Relaxed structures: C8H10P2

Hydrostatic pressure was applied to C8H10P2. The atoms and the lattice relaxed at each pressure.

C8H10P2 (P21/c), relaxed in r2SCAN+D3(BJ):
{"group": "P2_1/c", "cell": {"a": 6.467, "b": 7.733, "c": 9.601, "beta": 113.67}, "sites": [["C", "4e", 0.0298, 0.0452, 0.1566], ["C", "4e", 0.1969, 0.5761, 0.6268], ["C", "4e", 0.2042, 0.5369, 0.4714], ["C", "4e", 0.4191, 0.5652, 0.749], ["H", "4e", 0.0206, 0.0102, 0.2641], ["H", "4e", 0.0964, 0.1771, 0.1695], ["H", "4e", 0.136, 0.7097, 0.6234], ["H", "4e", 0.2767, 0.0919, 0.976], ["H", "4e", 0.3165, 0.6285, 0.4499], ["P", "4e", 0.3488, 0.0466, 0.6161]]}

C8H10P2 (P21/c), relaxed in rVV10:
{"group": "P2_1/c", "cell": {"a": 6.422, "b": 7.63, "c": 9.576, "beta": 113.57}, "sites": [["C", "4e", 0.0291, 0.0458, 0.158], ["C", "4e", 0.2001, 0.577, 0.6284], ["C", "4e", 0.2074, 0.5376, 0.4714], ["C", "4e", 0.4247, 0.5657, 0.7519], ["H", "4e", 0.0185, 0.0093, 0.2662], ["H", "4e", 0.0961, 0.1806, 0.172], ["H", "4e", 0.1395, 0.7138, 0.6252], ["H", "4e", 0.2815, 0.0936, 0.9758], ["H", "4e", 0.3211, 0.6314, 0.4499], ["P", "4e", 0.3413, 0.0476, 0.6105]]}

C8H10P2 (P21/c), relaxed in r2SCAN+D3(BJ)-ATM:
{"group": "P2_1/c", "cell": {"a": 6.494, "b": 7.786, "c": 9.652, "beta": 113.78}, "sites": [["C", "4e", 0.0298, 0.0448, 0.1558], ["C", "4e", 0.1964, 0.5756, 0.6263], ["C", "4e", 0.2035, 0.5364, 0.4718], ["C", "4e", 0.4179, 0.5649, 0.7483], ["H", "4e", 0.0209, 0.0101, 0.2629], ["H", "4e", 0.096, 0.1759, 0.1686], ["H", "4e", 0.1357, 0.7083, 0.6227], ["H", "4e", 0.2756, 0.0916, 0.9765], ["H", "4e", 0.3155, 0.6272, 0.4505], ["P", "4e", 0.3504, 0.0465, 0.6176]]}

C8H10P2 (P21/c), at 1 GPa, relaxed in r2SCAN+D3(BJ):
{"group": "P2_1/c", "cell": {"a": 6.304, "b": 7.381, "c": 9.24, "beta": 112.44}, "sites": [["C", "4e", 0.0298, 0.0455, 0.1626], ["C", "4e", 0.1986, 0.5812, 0.6278], ["C", "4e", 0.2072, 0.5399, 0.4669], ["C", "4e", 0.4238, 0.5708, 0.7516], ["H", "4e", 0.0191, 0.0062, 0.2735], ["H", "4e", 0.0992, 0.1832, 0.1779], ["H", "4e", 0.1358, 0.7211, 0.6245], ["H", "4e", 0.2835, 0.094, 0.9713], ["H", "4e", 0.3198, 0.637, 0.4424], ["P", "4e", 0.3436, 0.0512, 0.6092]]}

C8H10P2 (P21/c), at 1 GPa, relaxed in rVV10:
{"group": "P2_1/c", "cell": {"a": 6.297, "b": 7.345, "c": 9.27, "beta": 112.43}, "sites": [["C", "4e", 0.0293, 0.0462, 0.1631], ["C", "4e", 0.2014, 0.5808, 0.629], ["C", "4e", 0.2093, 0.5398, 0.4671], ["C", "4e", 0.4279, 0.5698, 0.7533], ["H", "4e", 0.018, 0.0064, 0.2743], ["H", "4e", 0.098, 0.186, 0.1786], ["H", "4e", 0.1395, 0.7228, 0.626], ["H", "4e", 0.2858, 0.0958, 0.9708], ["H", "4e", 0.3232, 0.638, 0.4429], ["P", "4e", 0.3384, 0.0513, 0.6055]]}

C8H10P2 (P21/c), at 1 GPa, relaxed in r2SCAN+D3(BJ)-ATM:
{"group": "P2_1/c", "cell": {"a": 6.324, "b": 7.416, "c": 9.266, "beta": 112.52}, "sites": [["C", "4e", 0.03, 0.0451, 0.1622], ["C", "4e", 0.1981, 0.5812, 0.6276], ["C", "4e", 0.2066, 0.5399, 0.4671], ["C", "4e", 0.4228, 0.5711, 0.7511], ["H", "4e", 0.0194, 0.0061, 0.2729], ["H", "4e", 0.0995, 0.1821, 0.1775], ["H", "4e", 0.1352, 0.7204, 0.6241], ["H", "4e", 0.2829, 0.0933, 0.9717], ["H", "4e", 0.3187, 0.6366, 0.4426], ["P", "4e", 0.3446, 0.0516, 0.6103]]}

C8H10P2 (P21/c), at 2 GPa, relaxed in r2SCAN+D3(BJ):
{"group": "P2_1/c", "cell": {"a": 6.199, "b": 7.182, "c": 9.046, "beta": 111.77}, "sites": [["C", "4e", 0.03, 0.046, 0.1659], ["C", "4e", 0.2004, 0.5836, 0.6283], ["C", "4e", 0.2095, 0.5414, 0.4642], ["C", "4e", 0.4278, 0.5733, 0.753], ["H", "4e", 0.0187, 0.0042, 0.2788], ["H", "4e", 0.1006, 0.1873, 0.1825], ["H", "4e", 0.1367, 0.7272, 0.6253], ["H", "4e", 0.2875, 0.0958, 0.968], ["H", "4e", 0.3228, 0.6416, 0.4382], ["P", "4e", 0.3395, 0.0534, 0.6045]]}

C8H10P2 (P21/c), at 2 GPa, relaxed in rVV10:
{"group": "P2_1/c", "cell": {"a": 6.209, "b": 7.175, "c": 9.089, "beta": 111.82}, "sites": [["C", "4e", 0.0298, 0.046, 0.1664], ["C", "4e", 0.2027, 0.5835, 0.6292], ["C", "4e", 0.2109, 0.5413, 0.4644], ["C", "4e", 0.4311, 0.573, 0.7542], ["H", "4e", 0.0178, 0.0035, 0.2793], ["H", "4e", 0.1, 0.1887, 0.1835], ["H", "4e", 0.1397, 0.7288, 0.6262], ["H", "4e", 0.2895, 0.0969, 0.9679], ["H", "4e", 0.3247, 0.6425, 0.4385], ["P", "4e", 0.3354, 0.0542, 0.6017]]}

C8H10P2 (P21/c), at 2 GPa, relaxed in r2SCAN+D3(BJ)-ATM:
{"group": "P2_1/c", "cell": {"a": 6.218, "b": 7.215, "c": 9.062, "beta": 111.83}, "sites": [["C", "4e", 0.0302, 0.0452, 0.1658], ["C", "4e", 0.1997, 0.5841, 0.628], ["C", "4e", 0.2087, 0.5416, 0.4642], ["C", "4e", 0.4267, 0.5742, 0.7525], ["H", "4e", 0.0189, 0.0034, 0.2784], ["H", "4e", 0.1013, 0.1857, 0.1827], ["H", "4e", 0.1357, 0.727, 0.6247], ["H", "4e", 0.2873, 0.0948, 0.9685], ["H", "4e", 0.3212, 0.6416, 0.438], ["P", "4e", 0.3406, 0.0542, 0.6057]]}

C8H10P2 (P21/c), at 4 GPa, relaxed in r2SCAN+D3(BJ):
{"group": "P2_1/c", "cell": {"a": 6.062, "b": 6.917, "c": 8.819, "beta": 110.94}, "sites": [["C", "4e", 0.0301, 0.0468, 0.17], ["C", "4e", 0.2034, 0.5862, 0.6289], ["C", "4e", 0.2124, 0.5431, 0.4607], ["C", "4e", 0.4336, 0.5756, 0.7544], ["H", "4e", 0.018, 0.0008, 0.285], ["H", "4e", 0.1019, 0.1932, 0.1886], ["H", "4e", 0.1392, 0.7355, 0.6265], ["H", "4e", 0.2924, 0.0988, 0.9634], ["H", "4e", 0.3269, 0.6476, 0.4328], ["P", "4e", 0.3349, 0.0554, 0.598]]}

C8H10P2 (P21/c), at 4 GPa, relaxed in rVV10:
{"group": "P2_1/c", "cell": {"a": 6.085, "b": 6.93, "c": 8.874, "beta": 110.98}, "sites": [["C", "4e", 0.0299, 0.0469, 0.1701], ["C", "4e", 0.2051, 0.5858, 0.6296], ["C", "4e", 0.2134, 0.5429, 0.461], ["C", "4e", 0.4361, 0.575, 0.7553], ["H", "4e", 0.0172, 0.0007, 0.2851], ["H", "4e", 0.1011, 0.1945, 0.1888], ["H", "4e", 0.1415, 0.7362, 0.6271], ["H", "4e", 0.2936, 0.0997, 0.9633], ["H", "4e", 0.3283, 0.648, 0.4332], ["P", "4e", 0.3322, 0.056, 0.5957]]}

C8H10P2 (P21/c), at 4 GPa, relaxed in r2SCAN+D3(BJ)-ATM:
{"group": "P2_1/c", "cell": {"a": 6.076, "b": 6.95, "c": 8.824, "beta": 110.96}, "sites": [["C", "4e", 0.0304, 0.0457, 0.1701], ["C", "4e", 0.2025, 0.5872, 0.6285], ["C", "4e", 0.2117, 0.5436, 0.4606], ["C", "4e", 0.4325, 0.5771, 0.754], ["H", "4e", 0.0181, 0.5004, 0.7849], ["H", "4e", 0.1033, 0.1911, 0.1893], ["H", "4e", 0.1376, 0.7356, 0.6257], ["H", "4e", 0.2928, 0.0972, 0.9638], ["H", "4e", 0.3251, 0.6481, 0.4323], ["P", "4e", 0.3359, 0.0566, 0.5991]]}
